Relaxed structures: RbAsF6

In RbAsF6, every Rb atom was replaced by K, Cs or Tl. Each began in the structure of RbAsF6, and the atoms and the lattice relaxed within its symmetry.

RbAsF6 (R-3), relaxed in PBE (Quantum ESPRESSO) (doubtful):
{"group": "R-3", "cell": {"a": 5.733, "c": 15.715}, "sites": [["As", "3a", 0, 0, 0], ["F", "18f", 0.0493, 0.5894, 0.6009], ["Rb", "3b", 0, 0, 0.5]]}

KAsF6 (R-3), relaxed in PBE (Quantum ESPRESSO) (doubtful):
{"group": "R-3", "cell": {"a": 5.683, "c": 15.532}, "sites": [["As", "3a", 0, 0, 0], ["F", "18f", 0.0267, 0.2689, 0.9335], ["K", "3b", 0, 0, 0.5]]}

CsAsF6 (R-3), relaxed in PBE (Quantum ESPRESSO) (doubtful):
{"group": "R-3", "cell": {"a": 5.866, "c": 15.897}, "sites": [["As", "3a", 0, 0, 0], ["Cs", "3b", 0, 0, 0.5], ["F", "18f", 0.0461, 0.5184, 0.6016]]}

TlAsF6 (R-3), relaxed in PBE (Quantum ESPRESSO) (doubtful):
{"group": "R-3", "cell": {"a": 5.809, "c": 15.899}, "sites": [["As", "3a", 0, 0, 0], ["F", "18f", 0.054, 0.274, 0.9349], ["Tl", "3b", 0, 0, 0.5]]}

KAsF6 (R-3), held on the lattice of RbAsF6, relaxed in PBE (Quantum ESPRESSO) (doubtful):
{"group": "R-3", "cell": {"a": 5.78, "c": 15.811}, "sites": [["As", "3a", 0, 0, 0], ["F", "18f", 0.0032, 0.2538, 0.9346], ["K", "3b", 0, 0, 0.5]]}
